Relaxed structures: Si

In pure Si, a fraction x of the Si atoms was replaced by C. Every composition used one cell of 12 atoms, and the atoms and the lattice relaxed.

Si (P63/mmc), relaxed in TPSS (VASP):
{"group": "P6_3/mmc", "cell": {"a": 3.838, "c": 6.343}, "sites": [["Si", "4f", "1/3", "2/3", 0.5629]]}

Si3C (P31m), relaxed in r2SCAN (VASP):
{"group": "P31m", "cell": {"a": 5.957, "c": 5.755}, "sites": [["C", "1a", 0, 0, 0.5425], ["C", "2b", "1/3", "2/3", 0.9465], ["Si", "1a", 0, 0, 0.8782], ["Si", "2b", "1/3", "2/3", 0.6116], ["Si", "3c", 0, 0.2998, 0.4472], ["Si", "3c", 0, 0.3686, 0.0405]]}

Si3C (P31m), relaxed in PBEsol (VASP):
{"group": "P31m", "cell": {"a": 5.948, "c": 5.749}, "sites": [["C", "1a", 0, 0, 0.5418], ["C", "2b", "1/3", "2/3", 0.9476], ["Si", "1a", 0, 0, 0.877], ["Si", "2b", "1/3", "2/3", 0.6131], ["Si", "3c", 0, 0.2997, 0.4466], ["Si", "3c", 0, 0.37, 0.04]]}

Si3C (P31m), relaxed in LDA (Quantum ESPRESSO):
{"group": "P31m", "cell": {"a": 5.907, "c": 5.713}, "sites": [["C", "1a", 0, 0, 0.5422], ["C", "2b", "1/3", "2/3", 0.9474], ["Si", "1a", 0, 0, 0.8772], ["Si", "2b", "1/3", "2/3", 0.6131], ["Si", "3c", 0, 0.2995, 0.4465], ["Si", "3c", 0, 0.3701, 0.0401]]}

Si7C5 (P31m), relaxed in PBEsol (VASP):
{"group": "P31m", "cell": {"a": 5.541, "c": 5.266}, "sites": [["C", "2b", "1/3", "2/3", 0.562], ["C", "3c", 0, 0.3486, 0.0615], ["Si", "1a", 0, 0, 0.5656], ["Si", "1a", 0, 0, 0.9935], ["Si", "2b", "1/3", "2/3", 0.9288], ["Si", "3c", 0, 0.3797, 0.4249]]}

Si7C5 (P31m), relaxed in LDA (Quantum ESPRESSO):
{"group": "P31m", "cell": {"a": 5.502, "c": 5.23}, "sites": [["C", "2b", "1/3", "2/3", 0.562], ["C", "3c", 0, 0.3485, 0.0615], ["Si", "1a", 0, 0, 0.5657], ["Si", "1a", 0, 0, 0.9934], ["Si", "2b", "1/3", "2/3", 0.9288], ["Si", "3c", 0, 0.3797, 0.4249]]}

Si7C5 (P31m), relaxed in TPSS (VASP):
{"group": "P31m", "cell": {"a": 5.551, "c": 5.276}, "sites": [["C", "2b", "1/3", "2/3", 0.5619], ["C", "3c", 0, 0.3489, 0.0618], ["Si", "1a", 0, 0, 0.5652], ["Si", "1a", 0, 0, 0.992], ["Si", "2b", "1/3", "2/3", 0.9289], ["Si", "3c", 0, 0.3792, 0.4253]]}

SiC3 (P31m), relaxed in r2SCAN (VASP):
{"group": "P31m", "cell": {"a": 4.866, "c": 4.693}, "sites": [["C", "1a", 0, 0, 0.0133], ["C", "2b", "1/3", "2/3", 0.4735], ["C", "3c", 0, 0.6395, 0.5792], ["C", "3c", 0, 0.6952, 0.915], ["Si", "1a", 0, 0, 0.4273], ["Si", "2b", "1/3", "2/3", 0.0649]]}

SiC3 (P31m), relaxed in PBEsol (VASP):
{"group": "P31m", "cell": {"a": 4.853, "c": 4.692}, "sites": [["C", "1a", 0, 0, 0.0091], ["C", "2b", "1/3", "2/3", 0.4766], ["C", "3c", 0, 0.6371, 0.5801], ["C", "3c", 0, 0.6965, 0.9128], ["Si", "1a", 0, 0, 0.4248], ["Si", "2b", "1/3", "2/3", 0.067]]}

SiC3 (P31m), relaxed in LDA (Quantum ESPRESSO):
{"group": "P31m", "cell": {"a": 4.819, "c": 4.66}, "sites": [["C", "1a", 0, 0, 0.0093], ["C", "2b", "1/3", "2/3", 0.4765], ["C", "3c", 0, 0.6371, 0.5801], ["C", "3c", 0, 0.6964, 0.9128], ["Si", "1a", 0, 0, 0.4252], ["Si", "2b", "1/3", "2/3", 0.0669]]}
